Relaxed structures from a DFT study of Gd on Al's site in AlAs (F-43m)

They can include metastable forms and reference structures, such as a clean host or a free molecule. Learned potentials proposed many of the starting structures, and made any amorphous part.

A periodic cell (Al26As27Gd, charge +2), relaxed in DD-RSH-CAM:
54
Lattice="-8.5181 0 8.5181 0 8.5181 8.5181 -8.5181 8.5181 0" pbc="T T T"
Al -8.523 11.237 2.728
Al -5.737 3.064 2.785
Al -3.018 0.354 2.994
Al -8.597 5.672 3.048
As -4.268 4.37 4.251
As -7.122 7.149 4.298
As -9.936 10.064 4.367
Al -5.515 0.346 5.501
Al -2.799 3.066 5.72
Al -11.295 5.612 5.742
Al -5.727 5.693 5.707
Al -8.541 8.548 5.72
Al -5.67 11.32 5.651
As -7.117 4.219 7.099
As -9.927 7.096 7.11
As -4.32 7.151 7.101
As -7.134 10.008 7.111
As -12.667 10.064 7.102
As -9.863 13.052 7.175
Al -13.993 5.675 8.442
Al -8.527 5.636 8.51
Al -11.315 8.548 8.499
Al -5.743 8.549 8.519
Al -14.307 11.236 8.512
Al -2.745 11.237 8.505
Al -8.529 11.455 8.509
Gd -8.525 15.996 8.517
Al -3.064 5.679 8.58
As -15.738 9.718 9.814
As -7.192 13.046 9.847
As -9.938 4.22 9.921
As -12.738 7.148 9.917
As -7.127 7.096 9.909
As -9.924 10.007 9.907
As -4.39 10.067 9.912
As -12.88 12.644 9.937
As -10.49 15.466 10.477
Al -5.757 5.614 11.277
Al -11.328 5.694 11.313
Al -14.224 8.527 11.33
Al -8.515 8.548 11.297
Al -11.385 11.319 11.37
As -9.934 7.152 12.72
As -7.119 10.061 12.652
As -15.619 12.647 12.674
As -12.786 9.888 12.77
As -12.78 15.479 12.764
As -9.953 12.642 12.866
Al -8.456 5.679 13.974
Al -11.346 8.528 14.211
Al -8.53 11.231 14.295
As -15.086 15.47 15.07
As -12.694 12.646 15.6
As -9.831 9.712 15.73
